Crystal record: Si3GePb2 (F222)

Si3GePb2 was modelled from Si3GeSn2 (F222; itself made from Sn by substitution) by replacing Sn by Pb.

Method
r2SCAN: meta-GGA DFT (our DFT code), gave the structure
PBE: plane-wave DFT (our DFT code), relaxed for itself
MACE-MPA-0: machine-learned potential, relaxed for itself

Computing times, on virtual CPUs of a shared Intel Xeon (Granite Rapids) server
Method | k-points | One run
r2SCAN (our DFT code) | 14×14×14 | 2.5 min on 6 CPUs
r2SCAN (VASP) | 14×14×14 | not given
PBE (our DFT code) | 14×14×14 | 2.2 min on 4 CPUs
MACE-MPA-0 | n/a | under 1 s on 1 CPU
One run is the wall time to compute the 6-atom cell from scratch, at fixed geometry with those k-points, plus any analysis of its bands, orbitals and charges, which differs between methods.

A machine-learned potential finds that this structure, once disturbed, distorts and gains at least 104 meV per atom. The density of states is a broadened average over interpolated bands, and can be 20% or more from the value at the Fermi level itself.

Structure
The crystal is orthorhombic (F222). Its primitive cell in fractional coordinates:
a, b, c = 3.129, 3.888, 11.93 Å; α, β, γ = 86.97°, 97.54°, 113.73°
Si 0.5618 0.5 0.1236
Si 0.9382 0.5 0.8764
Si 0.5 0 0
Ge 0.25 0.5 0.5
Pb 0.155 0 0.31
Pb 0.845 0 0.69

Properties
Formation energy (eV/atom): r2SCAN gives 0.494, PBE gives 0.411, MACE-MPA-0 gives 0.407
Volume per atom (Å³): r2SCAN gives 21.95, PBE gives 22.48, MACE-MPA-0 gives 22.36
Density of states at E_F (states/eV per atom): r2SCAN gives 0.44, PBE gives 0.51

It has no band gap in r2SCAN, and the states at the Fermi level are mainly Si p, Pb p and Ge p.

Stability
At 0 K, MACE-MPA-0 finds it unstable, with imaginary vibration at the zone centre (down to 66i cm⁻¹). In r2SCAN it is unstable against its elements.